Relaxed structures: Bi4Te2Se

Films of Bi4Te2Se with (11-20) faces were cut to different thicknesses. Each has the bulk's composition, and bare surfaces. Indices refer to the conventional cell of the ordered crystal (R-3m). The in-plane lattice was held at the bulk's, and all atoms relaxed.

The (11-20) surface of Bi4Te2Se (R-3m), 4.4 Å film, relaxed in PBEsol (VASP):
14
Lattice="13.8445 0.0009 0 -1.3856 7.4572 0 0 0 15.1932" pbc="T T F"
Te 9.918 0.146 6.457
Te 2.541 7.312 6.457
Bi 7.413 2.753 6.729
Bi 5.046 4.705 6.729
Bi 1.682 2.111 6.763
Bi 10.777 5.348 6.763
Se -0.693 3.729 7.489
Se 0 0 7.704
Bi 11.47 1.619 8.43
Bi 0.989 5.839 8.43
Bi 5.739 0.977 8.465
Bi 6.72 6.481 8.465
Te 3.234 3.583 8.736
Te 9.225 3.875 8.736

The (11-20) surface of Bi4Te2Se (R-3m), 6.6 Å film, relaxed in PBEsol (VASP):
21
Lattice="13.8445 0.0009 0 -1.3856 7.4572 0 0 0 17.3863" pbc="T T F"
Te 10.283 0.667 6.414
Te 2.176 6.791 6.414
Bi 1.332 1.33 6.479
Bi 11.127 6.129 6.479
Se -0.693 3.729 6.637
Bi 7.275 2.61 7.21
Bi 5.184 4.848 7.21
Se 0 0 8.693
Bi 5.302 0.423 8.693
Bi 11.739 2.341 8.693
Te 2.791 2.766 8.693
Te 9.668 4.692 8.693
Bi 0.719 5.117 8.693
Bi 7.157 7.035 8.693
Bi 7.275 2.61 10.177
Bi 5.184 4.848 10.177
Se -0.693 3.729 10.75
Bi 1.332 1.33 10.907
Bi 11.127 6.129 10.907
Te 10.283 0.667 10.972
Te 2.176 6.791 10.972

The (11-20) surface of Bi4Te2Se (R-3m), 8.8 Å film, relaxed in PBEsol (VASP):
28
Lattice="13.8445 0.0009 0 -1.3856 7.4572 0 0 0 19.5795" pbc="T T F"
Te 10.209 0.538 6.579
Te 2.249 6.92 6.579
Bi 7.437 2.811 6.719
Bi 5.022 4.647 6.719
Bi 1.711 1.607 6.754
Bi 10.747 5.851 6.754
Se -0.693 3.729 6.872
Se 0 0 8.536
Bi 5.873 1.088 8.618
Bi 11.683 2.17 8.626
Bi 0.776 5.288 8.626
Bi 6.586 6.37 8.618
Te 3.164 3.3 8.678
Te 9.295 4.158 8.678
Te 9.988 0.429 10.902
Te 2.471 7.029 10.902
Bi 1.469 1.559 10.954
Bi 7.279 2.641 10.961
Se -0.693 3.729 11.043
Bi 5.18 4.817 10.961
Bi 10.99 5.899 10.954
Se 0 0 12.707
Bi 11.44 2.123 12.825
Bi 1.019 5.336 12.825
Bi 5.715 0.919 12.861
Bi 6.744 6.539 12.861
Te 2.942 3.191 13
Te 9.517 4.267 13

The (11-20) surface of Bi4Te2Se (R-3m), 11.0 Å film, relaxed in PBEsol (VASP):
35
Lattice="13.8445 0.0009 0 -1.3856 7.4572 0 0 0 21.7727" pbc="T T F"
Te 10.166 0.572 6.545
Te 2.293 6.886 6.545
Bi 1.716 1.633 6.582
Bi 10.743 5.825 6.582
Se -0.693 3.729 6.709
Bi 7.478 2.895 6.872
Bi 4.98 4.564 6.872
Se 0 0 8.197
Bi 5.8 1.031 8.645
Bi 11.676 2.19 8.586
Bi 0.783 5.268 8.586
Bi 6.659 6.427 8.645
Te 3.014 3.128 8.798
Te 9.445 4.33 8.798
Te 10.193 0.507 10.886
Bi 1.202 1.263 10.886
Bi 7.225 2.592 10.886
Se -0.693 3.729 10.886
Bi 5.233 4.866 10.886
Bi 11.257 6.195 10.886
Te 2.266 6.951 10.886
Te 3.014 3.128 12.975
Te 9.445 4.33 12.975
Bi 5.8 1.031 13.127
Bi 6.659 6.427 13.127
Bi 11.676 2.19 13.187
Bi 0.783 5.268 13.187
Se 0 0 13.575
Bi 7.478 2.895 14.901
Bi 4.98 4.564 14.901
Se -0.693 3.729 15.063
Te 10.166 0.572 15.228
Bi 1.716 1.633 15.191
Bi 10.743 5.825 15.191
Te 2.293 6.886 15.228
